Relaxed structures: Tl2ZrCl4IBr

Biaxial strain was applied to Tl2ZrCl4IBr in the (001) plane. Positive strain is tensile. Indices refer to the conventional cell of the ordered crystal (Cm). The atoms and the rest of the lattice relaxed, so that the only stress is the imposed one.

Tl2ZrCl4IBr (Cm), relaxed in PBEsol (our DFT code):
{"group": "Cm", "cell": {"a": 13.023, "b": 7.026, "c": 7.19, "beta": 123.23}, "sites": [["Br", "2a", 0.2575, 0.5, 0.6824], ["Cl", "4b", 0.0346, 0.245, 0.7946], ["Cl", "4b", 0.4643, 0.2557, 0.1973], ["I", "2a", 0.2531, 0, 0.3282], ["Tl", "2a", 0.2488, 0, 0.8073], ["Tl", "2a", 0.2502, 0.5, 0.2114], ["Zr", "2a", 0.4927, 0.5, 0.9869]]}

Tl2ZrCl4IBr (Cm), relaxed in vdW-DF3-opt1 (Quantum ESPRESSO):
{"group": "Cm", "cell": {"a": 12.807, "b": 6.997, "c": 7.095, "beta": 122.72}, "sites": [["Br", "2a", 0.2491, 0, 0.1859], ["Cl", "4b", 0.0266, 0.247, 0.2651], ["Cl", "4b", 0.4726, 0.2543, 0.7274], ["I", "2a", 0.2415, 0.5, 0.8074], ["Tl", "2a", 0.2485, 0, 0.7123], ["Tl", "2a", 0.2549, 0.5, 0.3059], ["Zr", "2a", 0.0076, 0, 0.0033]]}

Tl2ZrCl4IBr (Cm), +1.5% biaxial strain in the (001) plane, relaxed in r2SCAN (our DFT code):
{"group": "Cm", "cell": {"a": 13.138, "b": 7.29, "c": 7.283, "beta": 122.58}, "sites": [["Br", "2a", 0.2583, 0.5, 0.8311], ["Cl", "4b", 0.0307, 0.2378, 0.269], ["Cl", "4b", 0.4675, 0.2618, 0.7363], ["I", "2a", 0.2531, 0, 0.1804], ["Tl", "2a", 0.2485, 0, 0.6893], ["Tl", "2a", 0.2507, 0.5, 0.2904], ["Zr", "2a", 0.4931, 0.5, 0.9983]]}

Tl2ZrCl4IBr (Cm), +1.5% biaxial strain in the (001) plane, relaxed in PBEsol (our DFT code):
{"group": "Cm", "cell": {"a": 12.975, "b": 7.132, "c": 7.131, "beta": 122.16}, "sites": [["Br", "2a", 0.2584, 0.5, 0.8377], ["Cl", "4b", 0.0331, 0.2417, 0.2741], ["Cl", "4b", 0.4651, 0.259, 0.731], ["I", "2a", 0.2522, 0, 0.1743], ["Tl", "2a", 0.2483, 0, 0.6814], ["Tl", "2a", 0.2522, 0.5, 0.2977], ["Zr", "2a", 0.4926, 0.5, 0.9987]]}

Tl2ZrCl4IBr (Cm), +1.5% biaxial strain in the (001) plane, relaxed in vdW-DF3-opt1 (Quantum ESPRESSO):
{"group": "Cm", "cell": {"a": 12.7, "b": 7.102, "c": 7.064, "beta": 121.38}, "sites": [["Br", "2a", 0.2517, 0.5, 0.8193], ["Cl", "4b", 0.0265, 0.2425, 0.2719], ["Cl", "4b", 0.4736, 0.2559, 0.7347], ["I", "2a", 0.2579, 0, 0.1883], ["Tl", "2a", 0.2437, 0, 0.6869], ["Tl", "2a", 0.2538, 0.5, 0.2956], ["Zr", "2a", 0.4925, 0.5, 0.9967]]}

Tl2ZrCl4IBr (Cm), +3% biaxial strain in the (001) plane, relaxed in r2SCAN (our DFT code):
{"group": "Cm", "cell": {"a": 13.023, "b": 7.398, "c": 7.249, "beta": 121.25}, "sites": [["Br", "2a", 0.2589, 0.5, 0.8374], ["Cl", "4b", 0.0295, 0.2344, 0.2682], ["Cl", "4b", 0.4677, 0.2652, 0.7361], ["I", "2a", 0.2524, 0, 0.1754], ["Tl", "2a", 0.2473, 0, 0.6812], ["Tl", "2a", 0.2541, 0.5, 0.2989], ["Zr", "2a", 0.4929, 0.5, 0.9984]]}

Tl2ZrCl4IBr (Cm), +3% biaxial strain in the (001) plane, relaxed in PBEsol (our DFT code):
{"group": "Cm", "cell": {"a": 12.865, "b": 7.237, "c": 7.096, "beta": 120.82}, "sites": [["Br", "2a", 0.2592, 0.5, 0.8449], ["Cl", "4b", 0.0321, 0.2383, 0.2734], ["Cl", "4b", 0.4652, 0.2623, 0.7308], ["I", "2a", 0.2515, 0, 0.1686], ["Tl", "2a", 0.2477, 0, 0.673], ["Tl", "2a", 0.2545, 0.5, 0.3062], ["Zr", "2a", 0.4925, 0.5, 0.999]]}

Tl2ZrCl4IBr (Cm), +3% biaxial strain in the (001) plane, relaxed in vdW-DF3-opt1 (Quantum ESPRESSO):
{"group": "Cm", "cell": {"a": 12.586, "b": 7.207, "c": 7.04, "beta": 120.07}, "sites": [["Br", "2a", 0.2524, 0.5, 0.8259], ["Cl", "4b", 0.0259, 0.2391, 0.2713], ["Cl", "4b", 0.4736, 0.2591, 0.7345], ["I", "2a", 0.2575, 0, 0.1828], ["Tl", "2a", 0.2426, 0, 0.6794], ["Tl", "2a", 0.2562, 0.5, 0.3034], ["Zr", "2a", 0.4924, 0.5, 0.9969]]}

Tl2ZrCl4IBr (Cm), +4.5% biaxial strain in the (001) plane, relaxed in r2SCAN (our DFT code):
{"group": "Cm", "cell": {"a": 12.892, "b": 7.505, "c": 7.227, "beta": 119.89}, "sites": [["Br", "2a", 0.2592, 0.5, 0.8446], ["Cl", "4b", 0.0281, 0.2308, 0.2673], ["Cl", "4b", 0.4678, 0.2685, 0.7363], ["I", "2a", 0.2518, 0, 0.1691], ["Tl", "2a", 0.2454, 0, 0.6728], ["Tl", "2a", 0.2589, 0.5, 0.3078], ["Zr", "2a", 0.4927, 0.5, 0.9986]]}

Tl2ZrCl4IBr (Cm), +4.5% biaxial strain in the (001) plane, relaxed in PBEsol (our DFT code):
{"group": "Cm", "cell": {"a": 12.722, "b": 7.343, "c": 7.079, "beta": 119.45}, "sites": [["Br", "2a", 0.2594, 0.5, 0.8528], ["Cl", "4b", 0.031, 0.2348, 0.2722], ["Cl", "4b", 0.4652, 0.2657, 0.7312], ["I", "2a", 0.2513, 0, 0.1622], ["Tl", "2a", 0.2462, 0, 0.6643], ["Tl", "2a", 0.2582, 0.5, 0.3146], ["Zr", "2a", 0.4924, 0.5, 0.9993]]}

Tl2ZrCl4IBr (Cm), +4.5% biaxial strain in the (001) plane, relaxed in vdW-DF3-opt1 (Quantum ESPRESSO):
{"group": "Cm", "cell": {"a": 12.462, "b": 7.312, "c": 7.028, "beta": 118.73}, "sites": [["Br", "2a", 0.2529, 0.5, 0.834], ["Cl", "4b", 0.0253, 0.2357, 0.2705], ["Cl", "4b", 0.4734, 0.2623, 0.7346], ["I", "2a", 0.2571, 0, 0.1758], ["Tl", "2a", 0.2411, 0, 0.6715], ["Tl", "2a", 0.2592, 0.5, 0.3115], ["Zr", "2a", 0.4924, 0.5, 0.997]]}

Tl2ZrCl4IBr (Cm), +4.5% biaxial strain in the (001) plane, other dimensions held, relaxed in r2SCAN (our DFT code):
{"group": "Cm", "cell": {"a": 13.336, "b": 7.505, "c": 7.441, "beta": 121.93}, "sites": [["Br", "2a", 0.2649, 0.5, 0.8553], ["Cl", "4b", 0.0347, 0.2321, 0.2663], ["Cl", "4b", 0.4606, 0.269, 0.7366], ["I", "2a", 0.2474, 0, 0.162], ["Tl", "2a", 0.2492, 0, 0.6778], ["Tl", "2a", 0.2548, 0.5, 0.2992], ["Zr", "2a", 0.493, 0.5, 0.9999]]}

Tl2ZrCl4IBr (Cm), +4.5% biaxial strain in the (001) plane, other dimensions held, relaxed in PBEsol (our DFT code):
{"group": "Cm", "cell": {"a": 13.176, "b": 7.343, "c": 7.288, "beta": 121.53}, "sites": [["Br", "2a", 0.266, 0.5, 0.8648], ["Cl", "4b", 0.038, 0.236, 0.2714], ["Cl", "4b", 0.4577, 0.2664, 0.7312], ["I", "2a", 0.2463, 0, 0.1547], ["Tl", "2a", 0.2484, 0, 0.669], ["Tl", "2a", 0.2549, 0.5, 0.3058], ["Zr", "2a", 0.4929, 0.5, 0.0005]]}

Tl2ZrCl4IBr (Cm), +4.5% biaxial strain in the (001) plane, other dimensions held, relaxed in vdW-DF3-opt1 (Quantum ESPRESSO):
{"group": "Cm", "cell": {"a": 12.901, "b": 7.312, "c": 7.196, "beta": 120.61}, "sites": [["Br", "2a", 0.2577, 0.5, 0.8388], ["Cl", "4b", 0.0291, 0.2366, 0.2693], ["Cl", "4b", 0.4684, 0.2628, 0.7355], ["I", "2a", 0.253, 0, 0.1729], ["Tl", "2a", 0.2454, 0, 0.6767], ["Tl", "2a", 0.2565, 0.5, 0.3037], ["Zr", "2a", 0.4924, 0.5, 0.9983]]}
